Crystal record: BaSrLa2F10 (I4/mmm)

This crystal was modelled from BaLaF5 (P4/mmm) by replacing 50% of the Ba by Sr in an ordered pattern.

Structure relaxed by HSE06 in the program VASP. Relaxed separately: r2SCAN (VASP), the machine-learned potential SevenNet-l3i5 and PBEsol (VASP).

Computing times, on virtual CPUs of a shared Intel Xeon server
Method | k-points | One run
HSE06 (VASP) | 3×3×3 | not given
PBEsol (VASP) | 4×4×4 | not given
r2SCAN (VASP) | 4×4×4 | not given
B3LYP (Quantum ESPRESSO) | 3×3×3 | 47 min on 16 CPUs
HSE06+BSE (VASP) | 4×4×4 | not given
SevenNet-l3i5 | n/a | under 1 s on 1 CPU
One run is the wall time to compute the 14-atom cell from scratch, at fixed geometry with those k-points, plus any analysis of its bands, orbitals and charges, which differs between methods. Semilocal runs correct the energies, forces and stresses of HSE06 (VASP) for a coarse k-mesh, and a single run's time leaves them out. The time of a method with +BSE in its name includes its semilocal bands and screening, but not the run whose gap it borrows.

A machine-learned potential finds that this structure, once disturbed, distorts and gains at least 18 meV per atom. The HSE06 k-mesh is coarse, which can put its gap about 0.05 eV off.

The crystal is tetragonal, I4/mmm (No. 139), with a = 5.748 Å, c = 12.810 Å. Its sites are F 4c (0, 1/2, 0), 16m (0.244, 0.244, 0.1482); Sr 2a (0, 0, 0); Ba 2b (0, 0, 1/2); La 4d (0, 1/2, 1/4).

Property | HSE06 | r2SCAN | SevenNet-l3i5 | PBEsol
Band gap (eV) | 7.91 | 6.19 | n/a | 5.63
Formation energy (eV/atom) | −4.193 | −4.361 | −4.049 | −4.033
Volume per atom (Å³) | 15.11 | 14.90 | 15.50 | 14.62
Harmonic-mean hole mass (m_e) | n/a | 2.97 | n/a | 2.62

In HSE06 the valence edge is mainly F p. mBJ in the program VASP has no result, as it failed a test of convergence.

At 0 K, SevenNet-l3i5 finds it unstable, with imaginary vibration at the zone centre (down to 83i cm⁻¹).